Hf4ZrC2N3 (Imm2)

The starting structure is that of HfN (Fm-3m), with 2/5 of the N replaced by C and 1/5 of the Hf replaced by Zr in one ordered arrangement.

PBE: plane-wave DFT (GPAW), gave the structure
MACE-MPA-0: machine-learned potential, relaxed for itself

Computing times, on virtual CPUs of a shared server
Method | k-points | One run
PBE (GPAW) | 9×9×9 | 11 min on 8 CPUs
TPSS (VASP) | 9×9×9 | not given
MACE-MPA-0 | n/a | under 1 s on 1 CPU
One run is the wall time to compute the 10-atom cell from scratch, at fixed geometry with those k-points, plus any analysis of its bands, orbitals and charges, which differs between methods.

The density of states is a broadened average over interpolated bands, and can be 20% or more from the value at the Fermi level itself. The formation energy's elemental references include diamond-cubic C. The k-mesh alone can make changes of about 3% in the density of states, so its trend here is hardly resolved.

Orthorhombic, Imm2 (No. 44), with a = 3.265 Å, b = 4.589 Å, c = 16.296 Å
C 2b (1/2, 0, 0.4989), 2b (1/2, 0, 0.1025)
N 2b (0, 1/2, 0.2030), 2b (1/2, 0, 0.3001), 2b (0, 1/2, 0.3955)
Zr 2a (0, 0, 0.0011)
Hf 2a (0, 0, 0.5987), 2a (0, 0, 0.1979), 2a (0, 0, 0.8001), 2a (0, 0, 0.4022)

At 0 K, MACE-MPA-0 finds no imaginary vibration in a supercell of 80 atoms.

Property | Method and value
Formation energy (eV/atom) | PBE gives −1.453, MACE-MPA-0 gives −1.531
Volume per atom (Å³) | PBE gives 12.21, MACE-MPA-0 gives 12.07
Bulk modulus (GPa) | MACE-MPA-0 gives 273
Density of states at E_F (states/eV per atom) | PBE gives 0.27

It has no band gap in PBE, and the states at the Fermi level are mainly Hf d.